Relaxed structures: TiTaCu

One point defect at a time was put into TiTaCu: Ti vacancy; C interstitial. The perfect cell has 24 atoms. Its lattice was held, and the atoms relaxed.

A neutral Ti vacancy in TiTaCu (P4/nmm), 24-atom cell, relaxed in r2SCAN:
{"group": "I4mm", "cell": {"a": 6.406, "c": 18.096}, "sites": [["Cu", "2a", 0, 0, 0.4678], ["Cu", "2a", 0, 0, 0.9632], ["Cu", "4b", 0, 0.5, 0.4652], ["Cu", "8c", 0.2322, 0.2322, 0.038], ["Ta", "2a", 0, 0, 0.2999], ["Ta", "2a", 0, 0, 0.7953], ["Ta", "4b", 0, 0.5, 0.2919], ["Ta", "8c", 0.2469, 0.2469, 0.2031], ["Ti", "2a", 0, 0, 0.6128], ["Ti", "4b", 0, 0.5, 0.1099], ["Ti", "8c", 0.249, 0.249, 0.8876]]}

A neutral Ti vacancy in TiTaCu (P4/nmm), 24-atom cell, relaxed in PBEsol:
{"group": "I4mm", "cell": {"a": 6.366, "c": 17.927}, "sites": [["Cu", "2a", 0, 0, 0.468], ["Cu", "2a", 0, 0, 0.9629], ["Cu", "4b", 0, 0.5, 0.4653], ["Cu", "8c", 0.2327, 0.2327, 0.038], ["Ta", "2a", 0, 0, 0.2991], ["Ta", "2a", 0, 0, 0.7956], ["Ta", "4b", 0, 0.5, 0.2921], ["Ta", "8c", 0.2485, 0.2485, 0.2032], ["Ti", "2a", 0, 0, 0.6131], ["Ti", "4b", 0, 0.5, 0.1107], ["Ti", "8c", 0.2495, 0.2495, 0.887]]}

A neutral C interstitial in TiTaCu (P4/nmm), 24-atom cell, relaxed in r2SCAN:
{"group": "I4mm", "cell": {"a": 6.406, "c": 18.096}, "sites": [["C", "2a", 0, 0, 0.5508], ["Cu", "2a", 0, 0, 0.2839], ["Cu", "2a", 0, 0, 0.7907], ["Cu", "4b", 0, 0.5, 0.284], ["Cu", "8c", 0.2417, 0.2417, 0.2149], ["Ta", "2a", 0, 0, 0.4375], ["Ta", "2a", 0, 0, 0.9538], ["Ta", "4b", 0, 0.5, 0.4527], ["Ta", "8c", 0.2439, 0.2439, 0.5462], ["Ti", "2a", 0, 0, 0.137], ["Ti", "2a", 0, 0, 0.6568], ["Ti", "4b", 0, 0.5, 0.1397], ["Ti", "8c", 0.2468, 0.2468, 0.8594]]}

A neutral C interstitial in TiTaCu (P4/nmm), 24-atom cell, relaxed in PBEsol:
{"group": "I4mm", "cell": {"a": 6.366, "c": 17.927}, "sites": [["C", "2a", 0, 0, 0.5503], ["Cu", "2a", 0, 0, 0.2839], ["Cu", "2a", 0, 0, 0.7908], ["Cu", "4b", 0, 0.5, 0.2842], ["Cu", "8c", 0.2421, 0.2421, 0.215], ["Ta", "2a", 0, 0, 0.4366], ["Ta", "2a", 0, 0, 0.954], ["Ta", "4b", 0, 0.5, 0.4528], ["Ta", "8c", 0.2446, 0.2446, 0.546], ["Ti", "2a", 0, 0, 0.1367], ["Ti", "2a", 0, 0, 0.6566], ["Ti", "4b", 0, 0.5, 0.1392], ["Ti", "8c", 0.2462, 0.2462, 0.86]]}
